Relaxed structures: W3MoO12

In W3MoO12, one W atom in 6 (site 3 of 3) was replaced by V or Ta. All runs used one cell of 32 atoms, in which the atoms and the lattice relaxed.

V substituting for W (site 3 of 3) in W3MoO12 (P4mm), 1 in 6, spin-polarized, relaxed in PBEsol (GPAW):
{"group": "I4mm", "cell": {"a": 7.46, "c": 15.916}, "sites": [["Mo", "4b", 0, 0.5, 0.2688], ["O", "2a", 0, 0, 0.123], ["O", "2a", 0, 0, 0.3764], ["O", "2a", 0, 0, 0.6231], ["O", "2a", 0, 0, 0.872], ["O", "4b", 0, 0.5, 0.1275], ["O", "4b", 0, 0.5, 0.3763], ["O", "8d", 0, 0.2492, 0.499], ["O", "8d", 0, 0.2493, 0.9993], ["O", "8d", 0, 0.2498, 0.2514], ["O", "8d", 0, 0.2513, 0.7504], ["V", "2a", 0, 0, 0.4785], ["W", "2a", 0, 0, 0.2323], ["W", "2a", 0, 0, 0.7308], ["W", "2a", 0, 0, 0.981], ["W", "4b", 0, 0.5, 0.0184]]}

Ta substituting for W (site 3 of 3) in W3MoO12 (P4mm), 1 in 6, relaxed in PBEsol (GPAW):
{"group": "I4mm", "cell": {"a": 7.535, "c": 15.822}, "sites": [["Mo", "4b", 0, 0.5, 0.2672], ["O", "2a", 0, 0, 0.1237], ["O", "2a", 0, 0, 0.3652], ["O", "2a", 0, 0, 0.624], ["O", "2a", 0, 0, 0.8743], ["O", "4b", 0, 0.5, 0.1285], ["O", "4b", 0, 0.5, 0.3756], ["O", "8d", 0, 0.2491, 0.0012], ["O", "8d", 0, 0.25, 0.7514], ["O", "8d", 0, 0.2523, 0.2487], ["O", "8d", 0, 0.2564, 0.4981], ["Ta", "2a", 0, 0, 0.4804], ["W", "2a", 0, 0, 0.2357], ["W", "2a", 0, 0, 0.7342], ["W", "2a", 0, 0, 0.985], ["W", "4b", 0, 0.5, 0.0187]]}
